Relaxed structures: CaAl2O4

In CaAl2O4, one Ca atom in 4 was replaced by Ti, Nb or Mo. All runs used one cell of 28 atoms, in which the atoms and the lattice relaxed.

Ti substituting for Ca in CaAl2O4 (P21/m), 1 in 4, spin-polarized, relaxed in HSE06:
28
Lattice="-5.5319 -3.7465 0.0107 5.5319 -3.7465 -0.0107 -1.381 -3.7465 6.8535" pbc="T T T"
O -2.091 -4.683 0.49
O 3.466 -4.683 0.502
O 0.69 -0.937 0.512
O 0.685 -4.683 0.555
Al 0.708 -6.554 0.782
Al 0.708 -2.812 0.782
Al -2.095 -6.554 0.89
Al -2.095 -2.812 0.89
O -0.642 -6.524 2.096
O 2.02 -6.53 2.116
O -0.642 -2.842 2.096
O 2.02 -2.836 2.116
Ti 0.689 -4.683 2.847
Ca -4.846 -4.683 2.963
Ca -2.066 -6.554 3.918
Ca 3.466 -6.558 3.907
O -0.711 -4.683 4.736
O 2.101 -4.683 4.703
O -0.732 -8.43 4.792
O -3.404 -4.683 4.76
Al 0.71 -4.683 5.924
Al 0.72 -8.43 5.976
Al -2.099 -8.43 6.079
Al -2.079 -4.683 6.08
O -2.072 -10.3 6.346
O -2.072 -6.559 6.346
O 0.696 -6.563 6.362
O -4.836 -6.549 6.372

Ti substituting for Ca in CaAl2O4 (P21/m), 1 in 4, spin-polarized, relaxed in PBEsol:
28
Lattice="-5.5395 -3.7441 0.0106 5.5395 -3.7441 -0.0106 -1.3829 -3.7441 6.8414" pbc="T T T"
O -2.097 -4.68 0.494
O 3.474 -4.68 0.51
O 0.692 -0.936 0.516
O 0.685 -4.68 0.571
Al 0.71 -6.55 0.788
Al 0.71 -2.81 0.788
Al -2.098 -6.55 0.897
Al -2.098 -2.81 0.897
O -0.638 -6.512 2.108
O 2.017 -6.518 2.129
O -0.638 -2.849 2.108
O 2.017 -2.842 2.129
Ti 0.687 -4.68 2.844
Ca -4.853 -4.68 2.967
Ca 3.471 -6.555 3.894
Ca -2.068 -6.55 3.905
O -3.404 -4.68 4.737
O -0.711 -4.68 4.706
O 2.102 -4.68 4.672
O -0.736 -8.424 4.773
Al 0.711 -4.68 5.899
Al 0.723 -8.424 5.957
Al -2.104 -8.424 6.06
Al -2.08 -4.68 6.061
O -2.075 -10.292 6.328
O -2.075 -6.556 6.328
O 0.697 -6.56 6.345
O -4.842 -6.544 6.355

Ti substituting for Ca in CaAl2O4 (P21/m), 1 in 4, spin-polarized, relaxed in r2SCAN:
28
Lattice="-5.5422 -3.7403 0.0107 5.5422 -3.7403 -0.0107 -1.3836 -3.7403 6.8613" pbc="T T T"
O -2.094 -4.675 0.491
O 3.474 -4.675 0.504
O 0.691 -0.935 0.513
O 0.685 -4.675 0.559
Al 0.71 -6.544 0.784
Al 0.71 -2.807 0.784
Al -2.099 -6.544 0.894
Al -2.099 -2.807 0.894
O -0.642 -6.512 2.099
O 2.022 -6.518 2.119
O -0.642 -2.839 2.099
O 2.022 -2.833 2.119
Ti 0.689 -4.675 2.858
Ca -4.855 -4.675 2.971
Ca -2.069 -6.544 3.918
Ca 3.473 -6.548 3.907
O -0.712 -4.675 4.739
O 2.105 -4.675 4.707
O -0.734 -8.416 4.798
O -3.409 -4.675 4.765
Al 0.711 -4.675 5.927
Al 0.721 -8.416 5.979
Al -2.103 -8.416 6.084
Al -2.083 -4.675 6.086
O -2.075 -10.283 6.352
O 0.697 -6.553 6.368
O -4.845 -6.539 6.379
O -2.075 -6.549 6.352

Nb substituting for Ca in CaAl2O4 (P21/m), 1 in 4, spin-polarized, relaxed in HSE06:
28
Lattice="-5.5272 -3.7425 0.0134 5.5272 -3.7425 -0.0134 -1.3832 -3.7425 6.9051" pbc="T T T"
O -2.086 -4.678 0.493
O 3.464 -4.678 0.493
O 0.69 -0.936 0.502
O 0.678 -4.678 0.589
Al 0.706 -6.568 0.78
Al 0.706 -2.788 0.78
Al -2.093 -6.55 0.893
Al -2.093 -2.807 0.893
O 2.016 -6.551 2.115
O -0.641 -6.547 2.095
O -0.641 -2.809 2.095
O 2.016 -2.805 2.115
Nb 0.677 -4.678 2.861
Ca -4.842 -4.678 2.996
Ca 3.464 -6.553 3.92
Ca -2.063 -6.545 3.934
O -3.398 -4.678 4.802
O -0.699 -4.678 4.799
O 2.08 -4.678 4.762
O -0.736 -8.421 4.85
Al 0.724 -8.421 6.015
Al 0.707 -4.678 5.986
Al -2.104 -8.421 6.126
Al -2.082 -4.678 6.121
O -2.071 -10.286 6.395
O -2.071 -6.555 6.395
O 0.691 -6.562 6.418
O -4.836 -6.537 6.432

Nb substituting for Ca in CaAl2O4 (P21/m), 1 in 4, spin-polarized, relaxed in PBEsol:
28
Lattice="-5.5323 -3.7376 0.0113 5.5323 -3.7376 -0.0113 -1.382 -3.7376 6.8964" pbc="T T T"
O -2.092 -4.672 0.497
O 3.471 -4.672 0.504
O 0.691 -0.934 0.503
O 0.676 -4.672 0.603
Al 0.707 -6.558 0.785
Al 0.707 -2.786 0.785
Al -2.095 -6.542 0.903
Al -2.095 -2.802 0.903
O -0.632 -6.527 2.109
O 2.008 -6.526 2.132
O -0.632 -2.817 2.109
O 2.008 -2.818 2.132
Nb 0.678 -4.672 2.861
Ca -4.846 -4.672 3
Ca -2.063 -6.536 3.923
Ca 3.47 -6.545 3.912
O 2.08 -4.672 4.734
O -0.739 -8.41 4.835
O -3.393 -4.672 4.781
O -0.691 -4.672 4.768
Al 0.73 -8.41 5.996
Al 0.71 -4.672 5.968
Al -2.107 -8.41 6.107
Al -2.08 -4.672 6.102
O -2.072 -10.272 6.381
O 0.695 -6.555 6.407
O -4.837 -6.527 6.418
O -2.072 -6.547 6.381

Nb substituting for Ca in CaAl2O4 (P21/m), 1 in 4, spin-polarized, relaxed in r2SCAN:
28
Lattice="-5.537 -3.7381 0.02 5.537 -3.7381 -0.02 -1.3939 -3.7381 6.9249" pbc="T T T"
O -2.089 -4.673 0.494
O 3.471 -4.673 0.494
O 0.689 -0.935 0.505
O 0.681 -4.673 0.59
Al 0.71 -6.563 0.779
Al 0.71 -2.782 0.779
Al -2.097 -6.54 0.901
Al -2.097 -2.805 0.901
O 2.019 -6.551 2.118
O -3.518 -6.532 2.138
O -0.638 -6.533 2.1
O -0.638 -2.812 2.1
Nb 0.667 -4.673 2.864
Ca -4.854 -4.673 3.014
Ca -2.066 -6.534 3.944
Ca 3.471 -6.549 3.924
O -3.413 -4.673 4.822
O -0.714 -4.673 4.823
O 2.073 -4.673 4.77
O -0.747 -8.411 4.864
Al 0.717 -8.411 6.026
Al 0.7 -4.673 5.999
Al -2.117 -8.411 6.14
Al -2.096 -4.673 6.14
O -2.084 -10.273 6.415
O 0.684 -6.554 6.434
O -2.084 -6.548 6.415
O -4.853 -6.529 6.454

Mo substituting for Ca in CaAl2O4 (P21/m), 1 in 4, spin-polarized, relaxed in HSE06 (doubtful: the result may have an error that comes from the set-up or the analysis):
28
Lattice="-5.5521 -3.7668 0.044 5.5528 -3.7678 0.0319 -1.38 -3.8376 6.9987" pbc="T T T"
O -2.077 -4.665 0.532
O 0.692 -4.692 0.503
O 3.456 -4.662 0.518
O 0.683 -0.9 0.512
Al 0.702 -6.538 0.811
Al -2.117 -6.541 0.935
Al 0.703 -2.875 0.872
Al -2.091 -2.757 0.895
O -0.693 -2.717 2.088
O 2.025 -6.554 2.185
O -3.485 -6.485 2.162
O -0.648 -6.55 2.161
Ca -4.864 -4.762 3.009
Mo 0.685 -5.392 3.411
Ca -2.219 -6.699 4.024
Ca 3.614 -6.709 4.014
O -0.746 -8.544 4.91
O -3.411 -4.773 4.874
O -0.702 -4.764 4.91
O 2.092 -4.774 4.886
Al 0.71 -8.506 6.129
Al -2.098 -4.776 6.235
Al 0.704 -4.755 6.196
Al -2.085 -8.527 6.252
O -2.081 -10.41 6.532
O -4.841 -6.636 6.535
O -2.079 -6.644 6.489
O 0.69 -6.634 6.533

Mo substituting for Ca in CaAl2O4 (P21/m), 1 in 4, spin-polarized, relaxed in PBEsol (doubtful: the result may have an error that comes from the set-up or the analysis):
28
Lattice="-5.5612 -3.7681 0.0472 5.5619 -3.769 0.0361 -1.3816 -3.8459 6.9971" pbc="T T T"
O -2.079 -4.665 0.542
O 0.694 -4.693 0.51
O 3.46 -4.661 0.53
O 0.684 -0.902 0.519
Al 0.703 -6.539 0.823
Al -2.121 -6.541 0.947
Al 0.704 -2.875 0.885
Al -2.093 -2.756 0.903
O -0.694 -2.711 2.103
O -0.646 -6.554 2.181
O 2.025 -6.559 2.206
O -3.49 -6.479 2.182
Ca -4.871 -4.762 3.02
Mo 0.686 -5.409 3.422
Ca -2.217 -6.706 4.021
Ca 3.616 -6.718 4.011
O -0.75 -8.558 4.9
O -3.412 -4.784 4.861
O -0.703 -4.771 4.898
O 2.096 -4.782 4.872
Al 0.712 -8.516 6.122
Al -2.087 -8.537 6.247
Al -2.102 -4.785 6.229
Al 0.706 -4.765 6.19
O -2.085 -10.422 6.531
O -2.082 -6.654 6.484
O -4.847 -6.645 6.531
O 0.692 -6.643 6.531

Mo substituting for Ca in CaAl2O4 (P21/m), 1 in 4, spin-polarized, relaxed in r2SCAN (doubtful: the result may have an error that comes from the set-up or the analysis):
28
Lattice="-5.5631 -3.7592 0.0411 5.5638 -3.7601 0.0284 -1.3831 -3.8238 7.0073" pbc="T T T"
O -2.082 -4.658 0.53
O 0.693 -4.684 0.501
O 3.463 -4.654 0.516
O 0.684 -0.901 0.514
Al 0.703 -6.528 0.806
Al -2.122 -6.53 0.935
Al 0.704 -2.867 0.874
Al -2.095 -2.754 0.897
O -0.693 -2.714 2.092
O -3.493 -6.475 2.164
O -0.65 -6.538 2.156
O 2.029 -6.542 2.18
Ca -4.874 -4.749 3.019
Mo 0.686 -5.362 3.404
Ca -2.212 -6.677 4.022
Ca 3.611 -6.687 4.012
O -0.748 -8.521 4.912
O -3.418 -4.758 4.878
O 2.098 -4.756 4.891
O -0.705 -4.747 4.916
Al 0.711 -8.484 6.129
Al -2.103 -4.761 6.24
Al 0.705 -4.741 6.198
Al -2.089 -8.504 6.255
O -2.085 -10.384 6.532
O -4.852 -6.618 6.539
O -2.083 -6.625 6.495
O 0.691 -6.616 6.539
